Relaxed structures: Cd4SnGeO8

One point defect at a time was put into Cd4SnGeO8: Sn-on-Ge antisite; Sn vacancy; Ge-on-Sn antisite. The perfect cell has 56 atoms. Its lattice was held, and the atoms relaxed.

Cd4SnGeO8 (F-43m), relaxed in r2SCAN:
{"group": "F-43m", "cell": {"a": 9.042}, "sites": [["Cd", "16e", 0.1263, 0.1263, 0.1263], ["Ge", "4b", 0, 0, 0.5], ["O", "16e", 0.1145, 0.1145, 0.3855], ["O", "16e", 0.1245, 0.1245, 0.8755], ["Sn", "4d", 0.25, 0.25, 0.75]]}

Cd4SnGeO8 (F-43m), relaxed in PBEsol:
{"group": "F-43m", "cell": {"a": 9.03}, "sites": [["Cd", "16e", 0.1264, 0.1264, 0.1264], ["Ge", "4b", 0, 0, 0.5], ["O", "16e", 0.1152, 0.1152, 0.3848], ["O", "16e", 0.1239, 0.1239, 0.8761], ["Sn", "4d", 0.25, 0.25, 0.75]]}

Cd4SnGeO8 (F-43m), relaxed in r2SCAN+D3(BJ):
{"group": "F-43m", "cell": {"a": 9.015}, "sites": [["Cd", "16e", 0.1265, 0.1265, 0.1265], ["Ge", "4b", 0, 0, 0.5], ["O", "16e", 0.1146, 0.1146, 0.3854], ["O", "16e", 0.1244, 0.1244, 0.8756], ["Sn", "4d", 0.25, 0.25, 0.75]]}

A neutral Sn-on-Ge antisite in Cd4SnGeO8 (F-43m), 56-atom cell, relaxed in r2SCAN:
{"group": "P-43m", "cell": {"a": 9.042}, "sites": [["Cd", "4e", 0.1263, 0.1263, 0.1263], ["Cd", "12i", 0.1216, 0.3718, 0.3718], ["Ge", "3d", 0, 0, 0.5], ["O", "4e", 0.1242, 0.1242, 0.8758], ["O", "4e", 0.3738, 0.3738, 0.3738], ["O", "12i", 0.1136, 0.1136, 0.3849], ["O", "12i", 0.127, 0.3761, 0.6239], ["Sn", "1b", 0.5, 0.5, 0.5], ["Sn", "4e", 0.2494, 0.2494, 0.7506]]}

A neutral Sn-on-Ge antisite in Cd4SnGeO8 (F-43m), 56-atom cell, relaxed in PBEsol:
{"group": "P-43m", "cell": {"a": 9.03}, "sites": [["Cd", "4e", 0.1264, 0.1264, 0.1264], ["Cd", "12i", 0.1216, 0.3718, 0.3718], ["Ge", "3d", 0, 0, 0.5], ["O", "4e", 0.1236, 0.1236, 0.8764], ["O", "4e", 0.3731, 0.3731, 0.3731], ["O", "12i", 0.1143, 0.1143, 0.3842], ["O", "12i", 0.1264, 0.3768, 0.6232], ["Sn", "1b", 0.5, 0.5, 0.5], ["Sn", "4e", 0.2494, 0.2494, 0.7506]]}

A neutral Sn-on-Ge antisite in Cd4SnGeO8 (F-43m), 56-atom cell, relaxed in r2SCAN+D3(BJ):
{"group": "P-43m", "cell": {"a": 9.015}, "sites": [["Cd", "4e", 0.1264, 0.1264, 0.1264], ["Cd", "12i", 0.1216, 0.3717, 0.3717], ["Ge", "3d", 0, 0, 0.5], ["O", "4e", 0.1241, 0.1241, 0.8759], ["O", "4e", 0.3737, 0.3737, 0.3737], ["O", "12i", 0.1137, 0.1137, 0.3848], ["O", "12i", 0.127, 0.3763, 0.6237], ["Sn", "1b", 0.5, 0.5, 0.5], ["Sn", "4e", 0.2494, 0.2494, 0.7506]]}

A neutral Sn vacancy in Cd4SnGeO8 (F-43m), 56-atom cell, spin-polarized, relaxed in r2SCAN (doubtful: the run may have ended in a false, metastable or unconverged electronic or spin state):
{"group": "P-43m", "cell": {"a": 9.042}, "sites": [["Cd", "4e", 0.3763, 0.3763, 0.3763], ["Cd", "12i", 0.1239, 0.1239, 0.3756], ["Ge", "4e", 0.249, 0.249, 0.751], ["O", "4e", 0.1374, 0.1374, 0.1374], ["O", "4e", 0.3636, 0.3636, 0.6364], ["O", "12i", 0.1261, 0.3755, 0.3755], ["O", "12i", 0.1359, 0.1359, 0.6329], ["Sn", "3c", 0, 0.5, 0.5]]}

A neutral Sn vacancy in Cd4SnGeO8 (F-43m), 56-atom cell, spin-polarized, relaxed in PBEsol:
{"group": "P-43m", "cell": {"a": 9.03}, "sites": [["Cd", "4e", 0.3764, 0.3764, 0.3764], ["Cd", "12i", 0.1237, 0.1237, 0.3752], ["Ge", "4e", 0.2496, 0.2496, 0.7504], ["O", "4e", 0.1382, 0.1382, 0.1382], ["O", "4e", 0.3649, 0.3649, 0.6351], ["O", "12i", 0.127, 0.3751, 0.3751], ["O", "12i", 0.1358, 0.1358, 0.6311], ["Sn", "3c", 0, 0.5, 0.5]]}

A neutral Sn vacancy in Cd4SnGeO8 (F-43m), 56-atom cell, spin-polarized, relaxed in r2SCAN+D3(BJ):
{"group": "P-43m", "cell": {"a": 9.015}, "sites": [["Cd", "4e", 0.3763, 0.3763, 0.3763], ["Cd", "12i", 0.1235, 0.1235, 0.3749], ["Ge", "4e", 0.2491, 0.2491, 0.7509], ["O", "4e", 0.1357, 0.1357, 0.1357], ["O", "4e", 0.3638, 0.3638, 0.6362], ["O", "12i", 0.126, 0.3753, 0.3753], ["O", "12i", 0.1358, 0.1358, 0.6326], ["Sn", "3c", 0, 0.5, 0.5]]}

A neutral Ge-on-Sn antisite in Cd4SnGeO8 (F-43m), 56-atom cell, relaxed in r2SCAN:
{"group": "P-43m", "cell": {"a": 9.042}, "sites": [["Cd", "4e", 0.3758, 0.3758, 0.3758], ["Cd", "12i", 0.1215, 0.1215, 0.371], ["Ge", "1a", 0, 0, 0], ["Ge", "4e", 0.2497, 0.2497, 0.7503], ["O", "4e", 0.1139, 0.1139, 0.1139], ["O", "4e", 0.3645, 0.3645, 0.6355], ["O", "12i", 0.1243, 0.3731, 0.3731], ["O", "12i", 0.1361, 0.1361, 0.6338], ["Sn", "3c", 0, 0.5, 0.5]]}

A neutral Ge-on-Sn antisite in Cd4SnGeO8 (F-43m), 56-atom cell, relaxed in PBEsol:
{"group": "P-43m", "cell": {"a": 9.03}, "sites": [["Cd", "4e", 0.3759, 0.3759, 0.3759], ["Cd", "12i", 0.1215, 0.1215, 0.371], ["Ge", "1a", 0, 0, 0], ["Ge", "4e", 0.2497, 0.2497, 0.7503], ["O", "4e", 0.1147, 0.1147, 0.1147], ["O", "4e", 0.3653, 0.3653, 0.6347], ["O", "12i", 0.1249, 0.3725, 0.3725], ["O", "12i", 0.1354, 0.1354, 0.6329], ["Sn", "3c", 0, 0.5, 0.5]]}

A neutral Ge-on-Sn antisite in Cd4SnGeO8 (F-43m), 56-atom cell, relaxed in r2SCAN+D3(BJ):
{"group": "P-43m", "cell": {"a": 9.015}, "sites": [["Cd", "4e", 0.3759, 0.3759, 0.3759], ["Cd", "12i", 0.1215, 0.1215, 0.371], ["Ge", "1a", 0, 0, 0], ["Ge", "4e", 0.2498, 0.2498, 0.7502], ["O", "4e", 0.114, 0.114, 0.114], ["O", "4e", 0.3646, 0.3646, 0.6354], ["O", "12i", 0.1243, 0.3731, 0.3731], ["O", "12i", 0.136, 0.136, 0.6336], ["Sn", "3c", 0, 0.5, 0.5]]}
